Relaxed structures: SrMg2PtIn

One point defect at a time was put into SrMg2PtIn: Sr vacancy; Mg-on-Pt antisite; In-on-Pt antisite. The perfect cell has 25 atoms. Its lattice was held, and the atoms relaxed.

A neutral Sr vacancy in SrMg2PtIn (I4mm), 25-atom cell, relaxed in r2SCAN:
24
Lattice="2.2146 6.6439 -6.3051 6.6439 -2.2146 -6.3051 -2.2146 -6.6439 -6.3051" pbc="T T T"
Mg 4.604 -2.205 -16.46
Mg 6.691 0.125 -16.131
In 6.641 -2.216 -14.275
Sr 4.314 -4.312 -12.72
Sr 4.559 0.027 -12.748
Pt 6.641 -2.216 -11.525
Pt 6.595 2.083 -11.286
Pt 2.223 -6.492 -11.246
Pt 2.201 -2.37 -11.246
Mg 2.034 -0.013 -10.155
Mg 4.436 -2.184 -9.884
Mg 6.602 -0.107 -9.858
Mg 4.426 2.213 -9.877
Mg -0.053 -2.343 -9.826
Mg 2.212 -4.431 -9.601
In -0.347 -4.782 -7.586
In 4.771 -4.08 -7.586
In 5.434 -1.018 -7.129
In 3.419 5.444 -7.129
Sr 2.079 -2.245 -6.443
Sr 2.325 2.094 -6.415
Pt 0.043 -4.301 -4.981
Mg 0.037 -2.11 -3.553
Mg 2.202 -0.033 -3.579

A neutral Sr vacancy in SrMg2PtIn (I4mm), 25-atom cell, relaxed in PBEsol:
24
Lattice="2.1854 6.5563 -6.3379 6.5563 -2.1854 -6.3379 -2.1854 -6.5563 -6.3379" pbc="T T T"
Mg 4.544 -2.167 -16.541
Mg 6.606 0.125 -16.213
In 6.554 -2.187 -14.325
Sr 4.264 -4.264 -12.76
Sr 4.477 0.021 -12.781
Pt 6.554 -2.187 -11.596
Pt 6.509 2.058 -11.386
Pt 2.196 -6.382 -11.344
Pt 2.169 -2.363 -11.344
Mg 2.007 -0.022 -10.203
Mg -0.056 -2.313 -9.875
Mg 4.37 -2.158 -9.932
Mg 6.51 -0.101 -9.91
Mg 4.368 2.184 -9.909
Mg 2.183 -4.372 -9.623
In -0.317 -4.68 -7.653
In 4.682 -4.065 -7.653
In 5.392 -1.032 -7.156
In 3.345 5.4 -7.156
Sr 2.074 -2.21 -6.444
Sr 2.287 2.076 -6.422
Pt 0.042 -4.247 -5.049
Mg 0.041 -2.088 -3.572
Mg 2.181 -0.03 -3.594

A neutral Mg-on-Pt antisite in SrMg2PtIn (I4mm), 25-atom cell, relaxed in r2SCAN:
{"group": "I4", "cell": {"a": 9.904, "c": 12.61}, "sites": [["In", "2a", 0, 0, 0.0246], ["In", "8c", 0.1067, 0.3024, 0.5146], ["Mg", "2a", 0, 0, 0.8036], ["Mg", "4b", 0, 0.5, 0.1763], ["Mg", "8c", 0.0963, 0.7999, 0.1803], ["Mg", "8c", 0.106, 0.7854, 0.6644], ["Pt", "8c", 0.1027, 0.3017, 0.2994], ["Sr", "2a", 0, 0, 0.4039], ["Sr", "8c", 0.1035, 0.3102, 0.9026]]}

A neutral Mg-on-Pt antisite in SrMg2PtIn (I4mm), 25-atom cell, relaxed in PBEsol:
{"group": "I4", "cell": {"a": 9.774, "c": 12.676}, "sites": [["In", "2a", 0, 0, 0.0241], ["In", "8c", 0.1077, 0.3043, 0.5141], ["Mg", "2a", 0, 0, 0.8051], ["Mg", "4b", 0, 0.5, 0.1769], ["Mg", "8c", 0.0957, 0.7997, 0.1812], ["Mg", "8c", 0.1054, 0.7866, 0.6634], ["Pt", "8c", 0.1045, 0.3025, 0.3014], ["Sr", "2a", 0, 0, 0.4031], ["Sr", "8c", 0.1043, 0.3111, 0.9009]]}

A neutral In-on-Pt antisite in SrMg2PtIn (I4mm), 25-atom cell, relaxed in r2SCAN:
{"group": "I4", "cell": {"a": 9.904, "c": 12.61}, "sites": [["In", "2a", 0, 0, 0.0222], ["In", "2a", 0, 0, 0.798], ["In", "8c", 0.1033, 0.3014, 0.5153], ["Mg", "4b", 0, 0.5, 0.1773], ["Mg", "8c", 0.0978, 0.8, 0.1773], ["Mg", "8c", 0.1064, 0.7862, 0.6687], ["Pt", "8c", 0.0985, 0.2984, 0.2997], ["Sr", "2a", 0, 0, 0.4024], ["Sr", "8c", 0.1032, 0.3066, 0.9022]]}

A neutral In-on-Pt antisite in SrMg2PtIn (I4mm), 25-atom cell, relaxed in PBEsol:
{"group": "I4", "cell": {"a": 9.774, "c": 12.676}, "sites": [["In", "2a", 0, 0, 0.0217], ["In", "2a", 0, 0, 0.7998], ["In", "8c", 0.1044, 0.3025, 0.5148], ["Mg", "4b", 0, 0.5, 0.1776], ["Mg", "8c", 0.0972, 0.7998, 0.1782], ["Mg", "8c", 0.1059, 0.7871, 0.6678], ["Pt", "8c", 0.1001, 0.2991, 0.3017], ["Sr", "2a", 0, 0, 0.4015], ["Sr", "8c", 0.1036, 0.3079, 0.9004]]}
